Relaxed structures: Ge2SbGaTe5

Biaxial strain was applied to Ge2SbGaTe5 in the (0001) plane. Positive strain is tensile. Indices refer to the conventional cell of the ordered crystal (P3m1). The atoms and the rest of the lattice relaxed, so that the only stress is the imposed one.

Ge2SbGaTe5 (P3m1), -1.5% biaxial strain in the (0001) plane, relaxed in rev-vdW-DF2 (Quantum ESPRESSO):
{"group": "P3m1", "cell": {"a": 4.133, "c": 16.993}, "sites": [["Ga", "1a", 0, 0, 0.3239], ["Ge", "1b", "1/3", "2/3", 0.9019], ["Ge", "1c", "2/3", "1/3", 0.1107], ["Sb", "1a", 0, 0, 0.6759], ["Te", "1a", 0, 0, 0.0041], ["Te", "1b", "1/3", "2/3", 0.2087], ["Te", "1b", "1/3", "2/3", 0.5697], ["Te", "1c", "2/3", "1/3", 0.4061], ["Te", "1c", "2/3", "1/3", 0.799]]}

Ge2SbGaTe5 (P3m1), +1.5% biaxial strain in the (0001) plane, relaxed in rev-vdW-DF2 (Quantum ESPRESSO):
{"group": "P3m1", "cell": {"a": 4.258, "c": 16.406}, "sites": [["Ga", "1a", 0, 0, 0.3252], ["Ge", "1b", "1/3", "2/3", 0.9008], ["Ge", "1c", "2/3", "1/3", 0.1108], ["Sb", "1a", 0, 0, 0.6737], ["Te", "1a", 0, 0, 0.0051], ["Te", "1b", "1/3", "2/3", 0.2101], ["Te", "1b", "1/3", "2/3", 0.5675], ["Te", "1c", "2/3", "1/3", 0.4079], ["Te", "1c", "2/3", "1/3", 0.7989]]}

Ge2SbGaTe5 (P3m1), +3% biaxial strain in the (0001) plane, relaxed in rev-vdW-DF2 (Quantum ESPRESSO):
{"group": "P3m1", "cell": {"a": 4.321, "c": 16.083}, "sites": [["Ga", "1a", 0, 0, 0.3256], ["Ge", "1b", "1/3", "2/3", 0.9006], ["Ge", "1c", "2/3", "1/3", 0.1109], ["Sb", "1a", 0, 0, 0.6725], ["Te", "1a", 0, 0, 0.0058], ["Te", "1b", "1/3", "2/3", 0.2106], ["Te", "1b", "1/3", "2/3", 0.5661], ["Te", "1c", "2/3", "1/3", 0.4087], ["Te", "1c", "2/3", "1/3", 0.7991]]}

Ge2SbGaTe5 (P3m1), +3% biaxial strain in the (0001) plane, other dimensions held, relaxed in rev-vdW-DF2 (Quantum ESPRESSO):
{"group": "P3m1", "cell": {"a": 4.321, "c": 16.717}, "sites": [["Ga", "1a", 0, 0, 0.3231], ["Ge", "1b", "1/3", "2/3", 0.9023], ["Ge", "1c", "2/3", "1/3", 0.1094], ["Sb", "1a", 0, 0, 0.6782], ["Te", "1a", 0, 0, 0.0036], ["Te", "1b", "1/3", "2/3", 0.2057], ["Te", "1b", "1/3", "2/3", 0.5749], ["Te", "1c", "2/3", "1/3", 0.4023], ["Te", "1c", "2/3", "1/3", 0.8006]]}
